Relaxed structures: TiNbCo4

The Nb and Ti atoms of TiNbCo4 were arranged in different patterns on the sites that they share. All patterns used one cell of 24 atoms with 8 of these sites, and the atoms and the lattice relaxed.

TiNbCo4 (F-43m), spin-polarized, relaxed in r2SCAN (VASP):
{"group": "F-43m", "cell": {"a": 6.717}, "sites": [["Co", "16e", 0.125, 0.125, 0.875], ["Nb", "4c", 0.25, 0.25, 0.25], ["Ti", "4b", 0, 0, 0.5]]}

TiNbCo4 (R3m), spin-polarized, relaxed in PBEsol (VASP):
{"group": "R3m", "cell": {"a": 9.324, "c": 11.417}, "sites": [["Co", "3a", 0, 0, 0.3745], ["Co", "9b", 0.0008, 0.5004, 0.3747], ["Co", "9b", 0.0835, 0.1671, 0.5423], ["Co", "9b", 0.1663, 0.0832, 0.209], ["Co", "18c", 0.0836, 0.4164, 0.5412], ["Nb", "3a", 0, 0, 0.9978], ["Nb", "9b", 0.1681, 0.3363, 0.084], ["Ti", "3a", 0, 0, 0.7478], ["Ti", "9b", 0.1683, 0.3367, 0.3341]]}

TiNbCo4 (Pmma), spin-polarized, relaxed in r2SCAN (VASP) (doubtful):
{"group": "Pmma", "cell": {"a": 4.747, "b": 4.774, "c": 6.72}, "sites": [["Co", "2a", 0, 0, 0], ["Co", "2d", 0, 0.5, 0.5], ["Co", "4k", 0.25, 0.2526, 0.2456], ["Nb", "2e", 0.25, 0, 0.6213], ["Ti", "2f", 0.25, 0.5, 0.8748]]}

TiNbCo4 (P4122), spin-polarized, relaxed in PBEsol (VASP):
{"group": "P4_122", "cell": {"a": 6.593, "c": 6.592}, "sites": [["Co", "4c", 0.1259, 0.1259, 0.375], ["Co", "4c", 0.3758, 0.3758, 0.875], ["Co", "8d", 0.125, 0.3751, 0.6242], ["Nb", "4a", 0, 0.2544, 0], ["Ti", "4b", 0.2548, 0.5, 0.25]]}
